Trigonal Ga6AlP3As4 from first principles

The starting structure is that of GaAs (F-43m), with 3/7 of the As replaced by P and 1/7 of the Ga replaced by Al in one ordered arrangement.

PBEsol: plane-wave DFT (VASP), gave the structure
SevenNet-l3i5: machine-learned potential, relaxed for itself

Computing times, on virtual CPUs of a shared server
Method | k-points | One run
PBEsol (VASP) | 8×8×8 | 3.3 min on 8 CPUs
SevenNet-l3i5 | n/a | 1 s on 1 CPU
One run is the wall time to compute the 14-atom cell from scratch, at fixed geometry with those k-points, plus any analysis of its bands, orbitals and charges, which differs between methods.

The formation energy's elemental references include orthorhombic P.

Property | PBEsol | SevenNet-l3i5
Band gap (eV) | 0.93 | n/a
Formation energy (eV/atom) | −0.360 | −0.394
Volume per atom (Å³) | 21.57 | 22.43
Bulk modulus (GPa) | n/a | 65
Harmonic-mean electron mass (m_e) | 0.152 | n/a
Harmonic-mean hole mass (m_e) | 0.16 | n/a

In PBEsol the gap is direct; the valence edge is mainly As p; the conduction edge is mainly Ga s and P s. Local-orbital RPBE in the program SIESTA disagrees on the band gap, giving 1.19 eV.

At 0 K, SevenNet-l3i5 finds no imaginary vibration in a supercell of 56 atoms.

The crystal is trigonal (R3m). Its primitive cell in POSCAR format:
Ga6AlP3As4
1.0
-1.968 -3.4086 0
-3.9359 0 0
1.968 1.1362 -22.5114
Al P Ga As
1 3 6 4
Direct
0.5715 0.5715 0.7144
0.1055 0.1055 0.3165
0.3928 0.3928 0.1785
0.6801 0.6801 0.0404
0.0025 0.0025 0.0074
0.287 0.287 0.861
0.8558 0.8558 0.5673
0.1404 0.1404 0.4211
0.4278 0.4278 0.2833
0.7151 0.7151 0.1453
0.9662 0.9662 0.8986
0.2507 0.2507 0.7522
0.5351 0.5351 0.6052
0.8196 0.8196 0.4588

Al has 4 As at 2.43 to 2.46 Å.